Relaxed structures: HfZr4

Biaxial strain was applied to HfZr4 in the (010) plane. Positive strain is tensile. The atoms and the rest of the lattice relaxed, so that the only stress is the imposed one.

HfZr4 (Immm), relaxed in r2SCAN (our DFT code):
{"group": "Immm", "cell": {"a": 3.134, "b": 5.076, "c": 14.403}, "sites": [["Hf", "2a", 0, 0, 0], ["Zr", "4i", 0, 0, 0.3997], ["Zr", "4j", 0, 0.5, 0.2973]]}

HfZr4 (Immm), relaxed in r2SCAN+SOC (our DFT code):
{"group": "Immm", "cell": {"a": 3.135, "b": 5.074, "c": 14.395}, "sites": [["Hf", "2a", 0, 0, 0], ["Zr", "4i", 0, 0, 0.4], ["Zr", "4j", 0, 0.5, 0.2971]]}

HfZr4 (Immm), relaxed in TM (VASP):
{"group": "Immm", "cell": {"a": 3.111, "b": 5.06, "c": 14.332}, "sites": [["Hf", "2a", 0, 0, 0], ["Zr", "4i", 0, 0, 0.3999], ["Zr", "4j", 0, 0.5, 0.2972]]}

HfZr4 (Immm), relaxed in HSE06 (our DFT code):
{"group": "Immm", "cell": {"a": 3.146, "b": 5.094, "c": 14.372}, "sites": [["Hf", "2a", 0, 0, 0], ["Zr", "4i", 0, 0, 0.4003], ["Zr", "4j", 0, 0.5, 0.2937]]}

HfZr4 (Immm), -2% biaxial strain in the (010) plane, relaxed in r2SCAN (our DFT code):
{"group": "Immm", "cell": {"a": 3.071, "b": 5.143, "c": 14.118}, "sites": [["Hf", "2a", 0, 0, 0], ["Zr", "4i", 0, 0, 0.3994], ["Zr", "4j", 0, 0.5, 0.2975]]}

HfZr4 (Immm), -2% biaxial strain in the (010) plane, relaxed in PBEsol (our DFT code):
{"group": "Immm", "cell": {"a": 3.029, "b": 5.094, "c": 13.911}, "sites": [["Hf", "2a", 0, 0, 0], ["Zr", "4i", 0, 0, 0.3992], ["Zr", "4j", 0, 0.5, 0.298]]}

HfZr4 (Immm), -2% biaxial strain in the (010) plane, relaxed in r2SCAN+SOC (our DFT code):
{"group": "Immm", "cell": {"a": 3.072, "b": 5.142, "c": 14.107}, "sites": [["Hf", "2a", 0, 0, 0], ["Zr", "4i", 0, 0, 0.3997], ["Zr", "4j", 0, 0.5, 0.2972]]}

HfZr4 (Immm), -2% biaxial strain in the (010) plane, relaxed in HSE06 (our DFT code):
{"group": "Immm", "cell": {"a": 3.082, "b": 5.16, "c": 14.09}, "sites": [["Hf", "2a", 0, 0, 0], ["Zr", "4i", 0, 0, 0.3996], ["Zr", "4j", 0, 0.5, 0.2942]]}

HfZr4 (Immm), -1% biaxial strain in the (010) plane, relaxed in r2SCAN (our DFT code):
{"group": "Immm", "cell": {"a": 3.102, "b": 5.109, "c": 14.262}, "sites": [["Hf", "2a", 0, 0, 0], ["Zr", "4i", 0, 0, 0.3995], ["Zr", "4j", 0, 0.5, 0.2975]]}

HfZr4 (Immm), -1% biaxial strain in the (010) plane, relaxed in PBEsol (our DFT code):
{"group": "Immm", "cell": {"a": 3.06, "b": 5.055, "c": 14.053}, "sites": [["Hf", "2a", 0, 0, 0], ["Zr", "4i", 0, 0, 0.3993], ["Zr", "4j", 0, 0.5, 0.2981]]}

HfZr4 (Immm), -1% biaxial strain in the (010) plane, relaxed in r2SCAN+SOC (our DFT code):
{"group": "Immm", "cell": {"a": 3.103, "b": 5.107, "c": 14.251}, "sites": [["Hf", "2a", 0, 0, 0], ["Zr", "4i", 0, 0, 0.3998], ["Zr", "4j", 0, 0.5, 0.2972]]}

HfZr4 (Immm), -1% biaxial strain in the (010) plane, relaxed in HSE06 (our DFT code):
{"group": "Immm", "cell": {"a": 3.114, "b": 5.127, "c": 14.234}, "sites": [["Hf", "2a", 0, 0, 0], ["Zr", "4i", 0, 0, 0.4], ["Zr", "4j", 0, 0.5, 0.294]]}

HfZr4 (Immm), +1% biaxial strain in the (010) plane, relaxed in r2SCAN (our DFT code):
{"group": "Immm", "cell": {"a": 3.165, "b": 5.045, "c": 14.55}, "sites": [["Hf", "2a", 0, 0, 0], ["Zr", "4i", 0, 0, 0.4001], ["Zr", "4j", 0, 0.5, 0.297]]}

HfZr4 (Immm), +1% biaxial strain in the (010) plane, relaxed in PBEsol (our DFT code):
{"group": "Immm", "cell": {"a": 3.122, "b": 4.983, "c": 14.336}, "sites": [["Hf", "2a", 0, 0, 0], ["Zr", "4i", 0, 0, 0.3998], ["Zr", "4j", 0, 0.5, 0.2978]]}

HfZr4 (Immm), +1% biaxial strain in the (010) plane, relaxed in r2SCAN+SOC (our DFT code):
{"group": "Immm", "cell": {"a": 3.166, "b": 5.042, "c": 14.539}, "sites": [["Hf", "2a", 0, 0, 0], ["Zr", "4i", 0, 0, 0.4003], ["Zr", "4j", 0, 0.5, 0.2968]]}

HfZr4 (Immm), +1% biaxial strain in the (010) plane, relaxed in HSE06 (our DFT code):
{"group": "Immm", "cell": {"a": 3.177, "b": 5.063, "c": 14.522}, "sites": [["Hf", "2a", 0, 0, 0], ["Zr", "4i", 0, 0, 0.4007], ["Zr", "4j", 0, 0.5, 0.2933]]}

HfZr4 (Immm), +2% biaxial strain in the (010) plane, relaxed in r2SCAN (our DFT code):
{"group": "Immm", "cell": {"a": 3.196, "b": 5.013, "c": 14.694}, "sites": [["Hf", "2a", 0, 0, 0], ["Zr", "4i", 0, 0, 0.4006], ["Zr", "4j", 0, 0.5, 0.2963]]}

HfZr4 (Immm), +2% biaxial strain in the (010) plane, relaxed in PBEsol (our DFT code):
{"group": "Immm", "cell": {"a": 3.153, "b": 4.947, "c": 14.478}, "sites": [["Hf", "2a", 0, 0, 0], ["Zr", "4i", 0, 0, 0.4002], ["Zr", "4j", 0, 0.5, 0.2973]]}

HfZr4 (Immm), +2% biaxial strain in the (010) plane, relaxed in r2SCAN+SOC (our DFT code):
{"group": "Immm", "cell": {"a": 3.197, "b": 5.011, "c": 14.683}, "sites": [["Hf", "2a", 0, 0, 0], ["Zr", "4i", 0, 0, 0.4007], ["Zr", "4j", 0, 0.5, 0.2962]]}

HfZr4 (Immm), +2% biaxial strain in the (010) plane, relaxed in TM (VASP):
{"group": "Immm", "cell": {"a": 3.174, "b": 4.996, "c": 14.617}, "sites": [["Hf", "2a", 0, 0, 0], ["Zr", "4i", 0, 0, 0.4008], ["Zr", "4j", 0, 0.5, 0.2962]]}

HfZr4 (Immm), +2% biaxial strain in the (010) plane, relaxed in HSE06 (our DFT code):
{"group": "Immm", "cell": {"a": 3.208, "b": 5.033, "c": 14.665}, "sites": [["Hf", "2a", 0, 0, 0], ["Zr", "4i", 0, 0, 0.4011], ["Zr", "4j", 0, 0.5, 0.2927]]}

HfZr4 (Immm), +2% biaxial strain in the (010) plane, other dimensions held, relaxed in r2SCAN (our DFT code):
{"group": "Immm", "cell": {"a": 3.196, "b": 5.076, "c": 14.694}, "sites": [["Hf", "2a", 0, 0, 0], ["Zr", "4i", 0, 0, 0.4004], ["Zr", "4j", 0, 0.5, 0.2959]]}

HfZr4 (Immm), +2% biaxial strain in the (010) plane, other dimensions held, relaxed in PBEsol (our DFT code):
{"group": "Immm", "cell": {"a": 3.153, "b": 5.018, "c": 14.478}, "sites": [["Hf", "2a", 0, 0, 0], ["Zr", "4i", 0, 0, 0.4], ["Zr", "4j", 0, 0.5, 0.297]]}

HfZr4 (Immm), +2% biaxial strain in the (010) plane, other dimensions held, relaxed in r2SCAN+SOC (our DFT code):
{"group": "Immm", "cell": {"a": 3.197, "b": 5.074, "c": 14.683}, "sites": [["Hf", "2a", 0, 0, 0], ["Zr", "4i", 0, 0, 0.4006], ["Zr", "4j", 0, 0.5, 0.2957]]}

HfZr4 (Immm), +2% biaxial strain in the (010) plane, other dimensions held, relaxed in HSE06 (our DFT code):
{"group": "Immm", "cell": {"a": 3.208, "b": 5.094, "c": 14.665}, "sites": [["Hf", "2a", 0, 0, 0], ["Zr", "4i", 0, 0, 0.4009], ["Zr", "4j", 0, 0.5, 0.2921]]}
